Relaxed structures: NiSn4

In NiSn4, a fraction x of the Sn atoms was replaced by Pb. Every composition used one cell of 10 atoms with 8 of these sites, and the atoms and the lattice relaxed.

NiSn4 (Fmmm), relaxed in r2SCAN (our DFT code):
{"group": "Fmmm", "cell": {"a": 6.209, "b": 6.215, "c": 12.265}, "sites": [["Ni", "4a", 0, 0, 0], ["Sn", "16j", 0.25, 0.25, 0.128]]}

NiSn4 (Fmmm), relaxed in SOGGA11 (VASP):
{"group": "Fmmm", "cell": {"a": 6.287, "b": 6.291, "c": 12.431}, "sites": [["Ni", "4a", 0, 0, 0], ["Sn", "16j", 0.25, 0.25, 0.1298]]}

NiSn4 (Fmmm), relaxed in LDA (CP2K):
{"group": "Fmmm", "cell": {"a": 6.11, "b": 6.116, "c": 12.033}, "sites": [["Ni", "4a", 0, 0, 0], ["Sn", "16j", 0.25, 0.25, 0.1287]]}

NiSn3Pb (C2221), unstable to distortion according to a learned potential, relaxed in PBEsol (our DFT code):
{"group": "C222_1", "cell": {"a": 6.25, "b": 12.374, "c": 6.248}, "sites": [["Ni", "4a", 0.2406, 0, 0.5], ["Pb", "4b", 0, 0.3618, 0.25], ["Sn", "4b", 0, 0.1174, 0.25], ["Sn", "4b", 0, 0.1332, 0.75], ["Sn", "4b", 0, 0.3786, 0.75]]}

NiSn2Pb2 (Immm), relaxed in r2SCAN (our DFT code):
{"group": "Immm", "cell": {"a": 4.34, "b": 4.691, "c": 12.658}, "sites": [["Ni", "2a", 0, 0, 0], ["Pb", "4j", 0, 0.5, 0.1348], ["Sn", "4j", 0, 0.5, 0.3812]]}

NiSn2Pb2 (started in Immm), relaxed in PBEsol (our DFT code):
{"group": "C2/m", "cell": {"a": 6.342, "b": 12.542, "c": 4.313, "beta": 132.83}, "sites": [["Ni", "2a", 0, 0, 0], ["Pb", "4h", 0, 0.3662, 0.5], ["Sn", "4h", 0, 0.12, 0.5]]}

NiSn2Pb2 (started in Immm), relaxed in SOGGA11 (VASP):
{"group": "C2/m", "cell": {"a": 6.436, "b": 12.729, "c": 4.426, "beta": 133.43}, "sites": [["Ni", "2a", 0, 0, 0], ["Pb", "4h", 0, 0.3647, 0.5], ["Sn", "4h", 0, 0.1222, 0.5]]}

NiSn2Pb2 (started in Immm), relaxed in HSE06 (our DFT code):
{"group": "C2/m", "cell": {"a": 6.378, "b": 12.596, "c": 4.319, "beta": 132.58}, "sites": [["Ni", "2a", 0, 0, 0], ["Pb", "4h", 0, 0.3647, 0.5], ["Sn", "4h", 0, 0.1193, 0.5]]}

NiSn2Pb2 (started in Immm), relaxed in LDA (CP2K):
{"group": "C2/m", "cell": {"a": 6.234, "b": 12.279, "c": 4.285, "beta": 133.41}, "sites": [["Ni", "2a", 0, 0, 0], ["Pb", "4h", 0, 0.367, 0.5], ["Sn", "4h", 0, 0.1223, 0.5]]}

Ni2SnPb7 (C2), unstable to distortion according to a learned potential, relaxed in PBEsol (our DFT code):
{"group": "C2", "cell": {"a": 6.432, "b": 12.779, "c": 6.425, "beta": 91.47}, "sites": [["Ni", "4c", 0.242, 0.2471, 0.2453], ["Pb", "2a", 0, 0.3817, 0], ["Pb", "2a", 0, 0.6314, 0], ["Pb", "2a", 0, 0.8881, 0], ["Pb", "2b", 0, 0.1157, 0.5], ["Pb", "2b", 0, 0.3687, 0.5], ["Pb", "2b", 0, 0.6174, 0.5], ["Pb", "2b", 0, 0.8673, 0.5], ["Sn", "2a", 0, 0.1354, 0]]}

NiPb4 (Fmmm), relaxed in r2SCAN (our DFT code):
{"group": "Fmmm", "cell": {"a": 6.506, "b": 6.514, "c": 12.978}, "sites": [["Ni", "4a", 0, 0, 0], ["Pb", "16j", 0.25, 0.25, 0.1248]]}

NiPb4 (Fmmm), relaxed in PBEsol (our DFT code):
{"group": "Fmmm", "cell": {"a": 6.455, "b": 6.463, "c": 12.846}, "sites": [["Ni", "4a", 0, 0, 0], ["Pb", "16j", 0.25, 0.25, 0.1254]]}
